Relaxed structures: Mo2SeS3

In a sheet of Mo2SeS3, a fraction x of the Se atoms was replaced by Te. Every composition used one cell of 12 atoms with 2 of these sites, and the atoms and the in-plane lattice relaxed.

A sheet of Mo4TeSeS6, relaxed in PBEsol (VASP):
12
Lattice="3.1884 -5.5249 0 3.1884 5.5249 0 0 0 16.4796" pbc="T T F"
Se 3.188 -1.835 6.501
S 1.598 0.917 6.671
S 4.778 0.917 6.671
S 3.188 3.685 6.728
Mo 3.188 -5.498 8.22
Mo 3.188 0.014 8.221
Mo 1.583 2.742 8.218
Mo 4.794 2.742 8.218
S 3.188 -1.84 9.733
S 1.595 0.919 9.765
S 4.782 0.919 9.765
Te 3.188 3.685 10.168

A sheet of Mo2TeS3, relaxed in PBEsol (VASP):
12
Lattice="3.208 -5.5604 0 3.208 5.5604 0 0 0 16.5205" pbc="T T F"
Te 3.208 -1.847 6.315
S 1.607 0.922 6.717
S 4.809 0.922 6.717
S 3.208 3.71 6.778
Mo 3.208 -5.531 8.258
Mo 3.208 0.029 8.262
Mo 1.604 2.751 8.26
Mo 4.812 2.751 8.26
S 3.208 -1.85 9.742
S 1.601 0.922 9.804
S 4.815 0.922 9.804
Te 3.208 3.713 10.205
